Relaxed structures: InGa2Al3As6

In InGa2Al3As6, every In atom was replaced by Sb, Tl or Bi. Each began in the structure of InGa2Al3As6, and the atoms and the lattice relaxed within its symmetry.

InGa2Al3As6 (P3m1), relaxed in SOGGA (VASP):
{"group": "P3m1", "cell": {"a": 4.034, "c": 19.964}, "sites": [["Al", "1a", 0, 0, 0.4965], ["Al", "1c", "2/3", "1/3", 0.006], ["Al", "1c", "2/3", "1/3", 0.6601], ["As", "1a", 0, 0, 0.293], ["As", "1a", 0, 0, 0.6199], ["As", "1a", 0, 0, 0.9661], ["As", "1c", "2/3", "1/3", 0.1295], ["As", "1c", "2/3", "1/3", 0.4562], ["As", "1c", "2/3", "1/3", 0.7826], ["Ga", "1a", 0, 0, 0.17], ["Ga", "1c", "2/3", "1/3", 0.3333], ["In", "1a", 0, 0, 0.835]]}

InGa2Al3As6 (P3m1), relaxed in PBEsol+SOC (our DFT code):
{"group": "P3m1", "cell": {"a": 4.043, "c": 20.009}, "sites": [["Al", "1a", 0, 0, 0.4966], ["Al", "1c", "2/3", "1/3", 0.0058], ["Al", "1c", "2/3", "1/3", 0.6601], ["As", "1a", 0, 0, 0.293], ["As", "1a", 0, 0, 0.62], ["As", "1a", 0, 0, 0.966], ["As", "1c", "2/3", "1/3", 0.1292], ["As", "1c", "2/3", "1/3", 0.4565], ["As", "1c", "2/3", "1/3", 0.7825], ["Ga", "1a", 0, 0, 0.17], ["Ga", "1c", "2/3", "1/3", 0.3335], ["In", "1a", 0, 0, 0.8349]]}

InGa2Al3As6 (P3m1), relaxed in r2SCAN+SOC (our DFT code):
{"group": "P3m1", "cell": {"a": 4.048, "c": 20.052}, "sites": [["Al", "1a", 0, 0, 0.4967], ["Al", "1c", "2/3", "1/3", 0.0058], ["Al", "1c", "2/3", "1/3", 0.6601], ["As", "1a", 0, 0, 0.293], ["As", "1a", 0, 0, 0.6199], ["As", "1a", 0, 0, 0.9662], ["As", "1c", "2/3", "1/3", 0.1291], ["As", "1c", "2/3", "1/3", 0.4566], ["As", "1c", "2/3", "1/3", 0.7822], ["Ga", "1a", 0, 0, 0.1701], ["Ga", "1c", "2/3", "1/3", 0.3336], ["In", "1a", 0, 0, 0.8347]]}

InGa2Al3As6 (P3m1), relaxed in HISS (our DFT code):
{"group": "P3m1", "cell": {"a": 4.032, "c": 19.951}, "sites": [["Al", "1a", 0, 0, 0.4967], ["Al", "1c", "2/3", "1/3", 0.0057], ["Al", "1c", "2/3", "1/3", 0.6603], ["As", "1a", 0, 0, 0.293], ["As", "1a", 0, 0, 0.6201], ["As", "1a", 0, 0, 0.9658], ["As", "1c", "2/3", "1/3", 0.1292], ["As", "1c", "2/3", "1/3", 0.4565], ["As", "1c", "2/3", "1/3", 0.7828], ["Ga", "1a", 0, 0, 0.1699], ["Ga", "1c", "2/3", "1/3", 0.3334], ["In", "1a", 0, 0, 0.8346]]}

SbGa2Al3As6 (P3m1), unstable to distortion according to a learned potential, relaxed in PBEsol (VASP):
{"group": "P3m1", "cell": {"a": 4.016, "c": 20.915}, "sites": [["Al", "1a", 0, 0, 0.4911], ["Al", "1c", "2/3", "1/3", 0.0189], ["Al", "1c", "2/3", "1/3", 0.6477], ["As", "1a", 0, 0, 0.2951], ["As", "1a", 0, 0, 0.6104], ["As", "1a", 0, 0, 0.9805], ["As", "1c", "2/3", "1/3", 0.1381], ["As", "1c", "2/3", "1/3", 0.4528], ["As", "1c", "2/3", "1/3", 0.7675], ["Ga", "1a", 0, 0, 0.1766], ["Ga", "1c", "2/3", "1/3", 0.3337], ["Sb", "1a", 0, 0, 0.8355]]}

SbGa2Al3As6 (P3m1), unstable to distortion according to a learned potential, relaxed in SOGGA (VASP):
{"group": "P3m1", "cell": {"a": 3.999, "c": 20.855}, "sites": [["Al", "1a", 0, 0, 0.491], ["Al", "1c", "2/3", "1/3", 0.019], ["Al", "1c", "2/3", "1/3", 0.6478], ["As", "1a", 0, 0, 0.295], ["As", "1a", 0, 0, 0.6102], ["As", "1a", 0, 0, 0.9803], ["As", "1c", "2/3", "1/3", 0.1381], ["As", "1c", "2/3", "1/3", 0.4524], ["As", "1c", "2/3", "1/3", 0.7677], ["Ga", "1a", 0, 0, 0.1767], ["Ga", "1c", "2/3", "1/3", 0.3336], ["Sb", "1a", 0, 0, 0.8363]]}

SbGa2Al3As6 (P3m1), unstable to distortion according to a learned potential, relaxed in PBEsol+SOC (our DFT code):
{"group": "P3m1", "cell": {"a": 4.009, "c": 20.942}, "sites": [["Al", "1a", 0, 0, 0.4911], ["Al", "1c", "2/3", "1/3", 0.0193], ["Al", "1c", "2/3", "1/3", 0.6475], ["As", "1a", 0, 0, 0.2953], ["As", "1a", 0, 0, 0.6101], ["As", "1a", 0, 0, 0.9808], ["As", "1c", "2/3", "1/3", 0.1383], ["As", "1c", "2/3", "1/3", 0.4529], ["As", "1c", "2/3", "1/3", 0.7669], ["Ga", "1a", 0, 0, 0.1771], ["Ga", "1c", "2/3", "1/3", 0.3341], ["Sb", "1a", 0, 0, 0.8348]]}

SbGa2Al3As6 (P3m1), unstable to distortion according to a learned potential, relaxed in r2SCAN+SOC (our DFT code):
{"group": "P3m1", "cell": {"a": 4.022, "c": 20.993}, "sites": [["Al", "1a", 0, 0, 0.4908], ["Al", "1c", "2/3", "1/3", 0.0198], ["Al", "1c", "2/3", "1/3", 0.6468], ["As", "1a", 0, 0, 0.2958], ["As", "1a", 0, 0, 0.61], ["As", "1a", 0, 0, 0.9821], ["As", "1c", "2/3", "1/3", 0.1389], ["As", "1c", "2/3", "1/3", 0.4532], ["As", "1c", "2/3", "1/3", 0.766], ["Ga", "1a", 0, 0, 0.1772], ["Ga", "1c", "2/3", "1/3", 0.334], ["Sb", "1a", 0, 0, 0.8334]]}

SbGa2Al3As6 (P3m1), unstable to distortion according to a learned potential, relaxed in HSE06 (VASP):
{"group": "P3m1", "cell": {"a": 4.024, "c": 20.952}, "sites": [["Al", "1a", 0, 0, 0.491], ["Al", "1c", "2/3", "1/3", 0.0192], ["Al", "1c", "2/3", "1/3", 0.6473], ["As", "1a", 0, 0, 0.296], ["As", "1a", 0, 0, 0.6105], ["As", "1a", 0, 0, 0.9811], ["As", "1c", "2/3", "1/3", 0.1385], ["As", "1c", "2/3", "1/3", 0.4536], ["As", "1c", "2/3", "1/3", 0.7666], ["Ga", "1a", 0, 0, 0.1767], ["Ga", "1c", "2/3", "1/3", 0.3342], ["Sb", "1a", 0, 0, 0.8334]]}

SbGa2Al3As6 (P3m1), unstable to distortion according to a learned potential, relaxed in HISS (our DFT code):
{"group": "P3m1", "cell": {"a": 4.005, "c": 20.908}, "sites": [["Al", "1a", 0, 0, 0.4905], ["Al", "1c", "2/3", "1/3", 0.0199], ["Al", "1c", "2/3", "1/3", 0.6468], ["As", "1a", 0, 0, 0.2962], ["As", "1a", 0, 0, 0.61], ["As", "1a", 0, 0, 0.9821], ["As", "1c", "2/3", "1/3", 0.1393], ["As", "1c", "2/3", "1/3", 0.453], ["As", "1c", "2/3", "1/3", 0.7663], ["Ga", "1a", 0, 0, 0.1772], ["Ga", "1c", "2/3", "1/3", 0.334], ["Sb", "1a", 0, 0, 0.8327]]}

TlGa2Al3As6 (P3m1), relaxed in PBEsol (VASP):
{"group": "P3m1", "cell": {"a": 4.059, "c": 20.146}, "sites": [["Al", "1a", 0, 0, 0.4954], ["Al", "1c", "2/3", "1/3", 0.0079], ["Al", "1c", "2/3", "1/3", 0.6578], ["As", "1a", 0, 0, 0.2933], ["As", "1a", 0, 0, 0.6182], ["As", "1a", 0, 0, 0.9688], ["As", "1c", "2/3", "1/3", 0.1306], ["As", "1c", "2/3", "1/3", 0.4557], ["As", "1c", "2/3", "1/3", 0.7797], ["Ga", "1a", 0, 0, 0.1709], ["Ga", "1c", "2/3", "1/3", 0.3333], ["Tl", "1a", 0, 0, 0.8364]]}

TlGa2Al3As6 (P3m1), relaxed in SOGGA (VASP):
{"group": "P3m1", "cell": {"a": 4.046, "c": 20.053}, "sites": [["Al", "1a", 0, 0, 0.4955], ["Al", "1c", "2/3", "1/3", 0.0076], ["Al", "1c", "2/3", "1/3", 0.658], ["As", "1a", 0, 0, 0.2933], ["As", "1a", 0, 0, 0.6184], ["As", "1a", 0, 0, 0.9686], ["As", "1c", "2/3", "1/3", 0.1307], ["As", "1c", "2/3", "1/3", 0.4556], ["As", "1c", "2/3", "1/3", 0.7799], ["Ga", "1a", 0, 0, 0.1709], ["Ga", "1c", "2/3", "1/3", 0.3333], ["Tl", "1a", 0, 0, 0.8362]]}

TlGa2Al3As6 (P3m1), relaxed in PBEsol+SOC (our DFT code):
{"group": "P3m1", "cell": {"a": 4.054, "c": 20.118}, "sites": [["Al", "1a", 0, 0, 0.4955], ["Al", "1c", "2/3", "1/3", 0.0076], ["Al", "1c", "2/3", "1/3", 0.658], ["As", "1a", 0, 0, 0.2932], ["As", "1a", 0, 0, 0.6185], ["As", "1a", 0, 0, 0.9685], ["As", "1c", "2/3", "1/3", 0.1304], ["As", "1c", "2/3", "1/3", 0.4558], ["As", "1c", "2/3", "1/3", 0.7801], ["Ga", "1a", 0, 0, 0.1707], ["Ga", "1c", "2/3", "1/3", 0.3333], ["Tl", "1a", 0, 0, 0.8364]]}

TlGa2Al3As6 (P3m1), relaxed in r2SCAN+SOC (our DFT code):
{"group": "P3m1", "cell": {"a": 4.058, "c": 20.137}, "sites": [["Al", "1a", 0, 0, 0.4958], ["Al", "1c", "2/3", "1/3", 0.0073], ["Al", "1c", "2/3", "1/3", 0.6582], ["As", "1a", 0, 0, 0.2933], ["As", "1a", 0, 0, 0.6185], ["As", "1a", 0, 0, 0.9685], ["As", "1c", "2/3", "1/3", 0.1302], ["As", "1c", "2/3", "1/3", 0.456], ["As", "1c", "2/3", "1/3", 0.7798], ["Ga", "1a", 0, 0, 0.1708], ["Ga", "1c", "2/3", "1/3", 0.3336], ["Tl", "1a", 0, 0, 0.8359]]}

TlGa2Al3As6 (P3m1), relaxed in HSE06 (VASP):
{"group": "P3m1", "cell": {"a": 4.062, "c": 20.108}, "sites": [["Al", "1a", 0, 0, 0.4961], ["Al", "1c", "2/3", "1/3", 0.0071], ["Al", "1c", "2/3", "1/3", 0.6583], ["As", "1a", 0, 0, 0.2933], ["As", "1a", 0, 0, 0.6188], ["As", "1a", 0, 0, 0.9682], ["As", "1c", "2/3", "1/3", 0.13], ["As", "1c", "2/3", "1/3", 0.4565], ["As", "1c", "2/3", "1/3", 0.7801], ["Ga", "1a", 0, 0, 0.1705], ["Ga", "1c", "2/3", "1/3", 0.3336], ["Tl", "1a", 0, 0, 0.8354]]}

TlGa2Al3As6 (P3m1), relaxed in HISS (our DFT code):
{"group": "P3m1", "cell": {"a": 4.043, "c": 20.022}, "sites": [["Al", "1a", 0, 0, 0.496], ["Al", "1c", "2/3", "1/3", 0.007], ["Al", "1c", "2/3", "1/3", 0.6587], ["As", "1a", 0, 0, 0.2932], ["As", "1a", 0, 0, 0.6189], ["As", "1a", 0, 0, 0.9679], ["As", "1c", "2/3", "1/3", 0.1302], ["As", "1c", "2/3", "1/3", 0.456], ["As", "1c", "2/3", "1/3", 0.7807], ["Ga", "1a", 0, 0, 0.1706], ["Ga", "1c", "2/3", "1/3", 0.3333], ["Tl", "1a", 0, 0, 0.8356]]}

BiGa2Al3As6 (P3m1), unstable to distortion according to a learned potential, relaxed in PBEsol (VASP):
{"group": "P3m1", "cell": {"a": 4.035, "c": 20.955}, "sites": [["Al", "1a", 0, 0, 0.4904], ["Al", "1c", "2/3", "1/3", 0.0203], ["Al", "1c", "2/3", "1/3", 0.6462], ["As", "1a", 0, 0, 0.2957], ["As", "1a", 0, 0, 0.6096], ["As", "1a", 0, 0, 0.9821], ["As", "1c", "2/3", "1/3", 0.1392], ["As", "1c", "2/3", "1/3", 0.4528], ["As", "1c", "2/3", "1/3", 0.7647], ["Bi", "1a", 0, 0, 0.8359], ["Ga", "1a", 0, 0, 0.1772], ["Ga", "1c", "2/3", "1/3", 0.3337]]}

BiGa2Al3As6 (P3m1), unstable to distortion according to a learned potential, relaxed in SOGGA (VASP):
{"group": "P3m1", "cell": {"a": 4.021, "c": 20.889}, "sites": [["Al", "1a", 0, 0, 0.4903], ["Al", "1c", "2/3", "1/3", 0.0205], ["Al", "1c", "2/3", "1/3", 0.6462], ["As", "1a", 0, 0, 0.2957], ["As", "1a", 0, 0, 0.6095], ["As", "1a", 0, 0, 0.982], ["As", "1c", "2/3", "1/3", 0.1394], ["As", "1c", "2/3", "1/3", 0.4526], ["As", "1c", "2/3", "1/3", 0.7647], ["Bi", "1a", 0, 0, 0.8361], ["Ga", "1a", 0, 0, 0.1774], ["Ga", "1c", "2/3", "1/3", 0.3336]]}

BiGa2Al3As6 (P3m1), unstable to distortion according to a learned potential, relaxed in PBEsol+SOC (our DFT code):
{"group": "P3m1", "cell": {"a": 4.026, "c": 21.018}, "sites": [["Al", "1a", 0, 0, 0.4902], ["Al", "1c", "2/3", "1/3", 0.0211], ["Al", "1c", "2/3", "1/3", 0.6455], ["As", "1a", 0, 0, 0.2959], ["As", "1a", 0, 0, 0.6088], ["As", "1a", 0, 0, 0.9829], ["As", "1c", "2/3", "1/3", 0.1397], ["As", "1c", "2/3", "1/3", 0.4526], ["As", "1c", "2/3", "1/3", 0.7637], ["Bi", "1a", 0, 0, 0.8355], ["Ga", "1a", 0, 0, 0.178], ["Ga", "1c", "2/3", "1/3", 0.3341]]}

BiGa2Al3As6 (P3m1), unstable to distortion according to a learned potential, relaxed in r2SCAN+SOC (our DFT code):
{"group": "P3m1", "cell": {"a": 4.037, "c": 21.054}, "sites": [["Al", "1a", 0, 0, 0.49], ["Al", "1c", "2/3", "1/3", 0.0212], ["Al", "1c", "2/3", "1/3", 0.6453], ["As", "1a", 0, 0, 0.2961], ["As", "1a", 0, 0, 0.6088], ["As", "1a", 0, 0, 0.9838], ["As", "1c", "2/3", "1/3", 0.1399], ["As", "1c", "2/3", "1/3", 0.4528], ["As", "1c", "2/3", "1/3", 0.7633], ["Bi", "1a", 0, 0, 0.835], ["Ga", "1a", 0, 0, 0.1778], ["Ga", "1c", "2/3", "1/3", 0.3339]]}

BiGa2Al3As6 (P3m1), unstable to distortion according to a learned potential, relaxed in HSE06 (VASP):
{"group": "P3m1", "cell": {"a": 4.04, "c": 21.0}, "sites": [["Al", "1a", 0, 0, 0.4904], ["Al", "1c", "2/3", "1/3", 0.0204], ["Al", "1c", "2/3", "1/3", 0.6459], ["As", "1a", 0, 0, 0.2962], ["As", "1a", 0, 0, 0.6095], ["As", "1a", 0, 0, 0.9826], ["As", "1c", "2/3", "1/3", 0.1394], ["As", "1c", "2/3", "1/3", 0.4533], ["As", "1c", "2/3", "1/3", 0.7643], ["Bi", "1a", 0, 0, 0.8347], ["Ga", "1a", 0, 0, 0.1773], ["Ga", "1c", "2/3", "1/3", 0.3342]]}

BiGa2Al3As6 (P3m1), unstable to distortion according to a learned potential, relaxed in HISS (our DFT code):
{"group": "P3m1", "cell": {"a": 4.021, "c": 20.937}, "sites": [["Al", "1a", 0, 0, 0.4899], ["Al", "1c", "2/3", "1/3", 0.0209], ["Al", "1c", "2/3", "1/3", 0.6457], ["As", "1a", 0, 0, 0.2963], ["As", "1a", 0, 0, 0.6092], ["As", "1a", 0, 0, 0.9831], ["As", "1c", "2/3", "1/3", 0.14], ["As", "1c", "2/3", "1/3", 0.4527], ["As", "1c", "2/3", "1/3", 0.7643], ["Bi", "1a", 0, 0, 0.8344], ["Ga", "1a", 0, 0, 0.1776], ["Ga", "1c", "2/3", "1/3", 0.334]]}

BiGa2Al3As6 (P3m1), unstable to distortion according to a learned potential, relaxed in LDA (CP2K):
{"group": "P3m1", "cell": {"a": 4.0, "c": 20.826}, "sites": [["Al", "1a", 0, 0, 0.4904], ["Al", "1c", "2/3", "1/3", 0.0205], ["Al", "1c", "2/3", "1/3", 0.646], ["As", "1a", 0, 0, 0.2958], ["As", "1a", 0, 0, 0.6093], ["As", "1a", 0, 0, 0.9824], ["As", "1c", "2/3", "1/3", 0.1392], ["As", "1c", "2/3", "1/3", 0.453], ["As", "1c", "2/3", "1/3", 0.7643], ["Bi", "1a", 0, 0, 0.8355], ["Ga", "1a", 0, 0, 0.1775], ["Ga", "1c", "2/3", "1/3", 0.334]]}

BiGa2Al3As6 (P3m1), held on the lattice of InGa2Al3As6, relaxed in r2SCAN (our DFT code):
{"group": "P3m1", "cell": {"a": 4.049, "c": 20.053}, "sites": [["Al", "1a", 0, 0, 0.4898], ["Al", "1c", "2/3", "1/3", 0.0184], ["Al", "1c", "2/3", "1/3", 0.6449], ["As", "1a", 0, 0, 0.2966], ["As", "1a", 0, 0, 0.6112], ["As", "1a", 0, 0, 0.9833], ["As", "1c", "2/3", "1/3", 0.1394], ["As", "1c", "2/3", "1/3", 0.4545], ["As", "1c", "2/3", "1/3", 0.7651], ["Bi", "1a", 0, 0, 0.8359], ["Ga", "1a", 0, 0, 0.1757], ["Ga", "1c", "2/3", "1/3", 0.333]]}

BiGa2Al3As6 (P3m1), held on the lattice of InGa2Al3As6, relaxed in PBEsol (VASP):
{"group": "P3m1", "cell": {"a": 4.047, "c": 20.026}, "sites": [["Al", "1a", 0, 0, 0.49], ["Al", "1c", "2/3", "1/3", 0.0181], ["Al", "1c", "2/3", "1/3", 0.645], ["As", "1a", 0, 0, 0.2965], ["As", "1a", 0, 0, 0.6115], ["As", "1a", 0, 0, 0.9827], ["As", "1c", "2/3", "1/3", 0.1393], ["As", "1c", "2/3", "1/3", 0.4545], ["As", "1c", "2/3", "1/3", 0.7657], ["Bi", "1a", 0, 0, 0.8364], ["Ga", "1a", 0, 0, 0.1755], ["Ga", "1c", "2/3", "1/3", 0.3329]]}

BiGa2Al3As6 (P3m1), held on the lattice of InGa2Al3As6, relaxed in SOGGA (VASP):
{"group": "P3m1", "cell": {"a": 4.034, "c": 19.964}, "sites": [["Al", "1a", 0, 0, 0.4899], ["Al", "1c", "2/3", "1/3", 0.0183], ["Al", "1c", "2/3", "1/3", 0.6447], ["As", "1a", 0, 0, 0.2966], ["As", "1a", 0, 0, 0.6115], ["As", "1a", 0, 0, 0.9828], ["As", "1c", "2/3", "1/3", 0.1396], ["As", "1c", "2/3", "1/3", 0.4544], ["As", "1c", "2/3", "1/3", 0.7655], ["Bi", "1a", 0, 0, 0.8365], ["Ga", "1a", 0, 0, 0.1755], ["Ga", "1c", "2/3", "1/3", 0.3327]]}

BiGa2Al3As6 (P3m1), held on the lattice of InGa2Al3As6, relaxed in PBEsol+SOC (our DFT code):
{"group": "P3m1", "cell": {"a": 4.043, "c": 20.009}, "sites": [["Al", "1a", 0, 0, 0.4898], ["Al", "1c", "2/3", "1/3", 0.0183], ["Al", "1c", "2/3", "1/3", 0.6446], ["As", "1a", 0, 0, 0.2966], ["As", "1a", 0, 0, 0.6113], ["As", "1a", 0, 0, 0.9833], ["As", "1c", "2/3", "1/3", 0.1395], ["As", "1c", "2/3", "1/3", 0.4545], ["As", "1c", "2/3", "1/3", 0.7652], ["Bi", "1a", 0, 0, 0.8364], ["Ga", "1a", 0, 0, 0.1755], ["Ga", "1c", "2/3", "1/3", 0.3329]]}

BiGa2Al3As6 (P3m1), held on the lattice of InGa2Al3As6, relaxed in r2SCAN+SOC (our DFT code):
{"group": "P3m1", "cell": {"a": 4.048, "c": 20.052}, "sites": [["Al", "1a", 0, 0, 0.4897], ["Al", "1c", "2/3", "1/3", 0.0186], ["Al", "1c", "2/3", "1/3", 0.6446], ["As", "1a", 0, 0, 0.2966], ["As", "1a", 0, 0, 0.611], ["As", "1a", 0, 0, 0.9838], ["As", "1c", "2/3", "1/3", 0.1396], ["As", "1c", "2/3", "1/3", 0.4544], ["As", "1c", "2/3", "1/3", 0.7648], ["Bi", "1a", 0, 0, 0.836], ["Ga", "1a", 0, 0, 0.1758], ["Ga", "1c", "2/3", "1/3", 0.333]]}

BiGa2Al3As6 (P3m1), held on the lattice of InGa2Al3As6, relaxed in HSE06 (VASP):
{"group": "P3m1", "cell": {"a": 4.052, "c": 20.034}, "sites": [["Al", "1a", 0, 0, 0.4899], ["Al", "1c", "2/3", "1/3", 0.0181], ["Al", "1c", "2/3", "1/3", 0.645], ["As", "1a", 0, 0, 0.2969], ["As", "1a", 0, 0, 0.6114], ["As", "1a", 0, 0, 0.9829], ["As", "1c", "2/3", "1/3", 0.1393], ["As", "1c", "2/3", "1/3", 0.4547], ["As", "1c", "2/3", "1/3", 0.7655], ["Bi", "1a", 0, 0, 0.8355], ["Ga", "1a", 0, 0, 0.1754], ["Ga", "1c", "2/3", "1/3", 0.3332]]}

BiGa2Al3As6 (P3m1), held on the lattice of InGa2Al3As6, relaxed in HISS (our DFT code):
{"group": "P3m1", "cell": {"a": 4.032, "c": 19.952}, "sites": [["Al", "1a", 0, 0, 0.4896], ["Al", "1c", "2/3", "1/3", 0.0184], ["Al", "1c", "2/3", "1/3", 0.645], ["As", "1a", 0, 0, 0.2969], ["As", "1a", 0, 0, 0.6112], ["As", "1a", 0, 0, 0.9833], ["As", "1c", "2/3", "1/3", 0.1397], ["As", "1c", "2/3", "1/3", 0.4543], ["As", "1c", "2/3", "1/3", 0.7656], ["Bi", "1a", 0, 0, 0.8354], ["Ga", "1a", 0, 0, 0.1756], ["Ga", "1c", "2/3", "1/3", 0.3331]]}
